Trigonal Ta4WS8 from first principles

Ta4WS8 was derived from Ta4MoS8 (P-3m1) by replacing Mo by W.

We optimised the atoms and lattice with plane-wave PBE+D3(BJ) in VASP, keeping the symmetry.

Computing times, on virtual CPUs of a shared server
Method | k-points | One run
PBE+D3(BJ) (VASP) | 11×11×1 | 2.5 min on 2 CPUs
r2SCAN (VASP) | 11×11×1 | 11 min on 8 CPUs
One run is the wall time to compute the 13-atom cell from scratch, at fixed geometry with those k-points, plus any analysis of its bands, orbitals and charges, which differs between methods.

The density of states is a broadened average over interpolated bands, and can be 20% or more from the value at the Fermi level itself. The formation energy's elemental references include the S8 molecule.

The crystal is trigonal (P-3m1). Its primitive cell in extended XYZ format, in Å:
13
Lattice="0 2.8374 1.6382 0 -2.8374 1.6382 24.0088 0 0" pbc="T T T"
S 10.41 -0.946 1.638
S 22.65 -0.946 1.638
S 13.599 0.946 1.638
S 1.359 0.946 1.638
S 16.768 0.946 1.638
S 4.503 0.946 1.638
S 7.24 -0.946 1.638
S 19.506 -0.946 1.638
W 12.004 0 0
Ta 8.805 0 0
Ta 21.081 0 0
Ta 15.203 0 0
Ta 2.927 0 0

Formation energy (eV/atom): PBE+D3(BJ) gives −1.013
Volume per atom (Å³): PBE+D3(BJ) gives 17.17
Density of states within 0.4 eV of E_F (states/eV per atom): PBE+D3(BJ) gives 0.47

It has no band gap in PBE+D3(BJ).